Tetragonal Cu6SbSn from first principles

Cu6SbSn was built from Ag6InSn (P4/mmm; itself made from Ag3In by substitution) by replacing Ag by Cu, then replacing In by Sb.

PBE: plane-wave DFT (GPAW), gave the structure
SevenNet-l3i5: machine-learned potential, relaxed for itself

Computing times, on virtual CPUs of a shared server
Method | k-points | One run
PBE (GPAW) | 10×10×5 | 2.1 min on 4 CPUs
SevenNet-l3i5 | n/a | 1.1 s on 1 CPU
One run is the wall time to compute the 8-atom cell from scratch, at fixed geometry with those k-points, plus any analysis of its bands, orbitals and charges, which differs between methods.

The density of states is a broadened average over interpolated bands, and can be 20% or more from the value at the Fermi level itself.

The crystal is tetragonal (P4/mmm). Its primitive cell in extended XYZ format, in Å:
8
Lattice="3.8906 0 0 0 3.8906 0 0 0 7.8411" pbc="T T T"
Cu 1.945 1.945 0
Cu 1.945 0 1.98
Cu 0 1.945 1.98
Cu 1.945 1.945 3.921
Cu 1.945 0 5.861
Cu 0 1.945 5.861
Sb 0 0 0
Sn 0 0 3.921

Method | Formation energy (eV/atom) | Volume per atom (Å³) | Bulk modulus (GPa) | Density of states at E_F (states/eV per atom)
PBE | 0.056 | 14.84 | n/a | 0.29
SevenNet-l3i5 | 0.052 | 14.61 | 117 | n/a

It has no band gap in PBE.

At 0 K, SevenNet-l3i5 finds no imaginary vibration in a supercell of 32 atoms. In PBE it is unstable against its elements.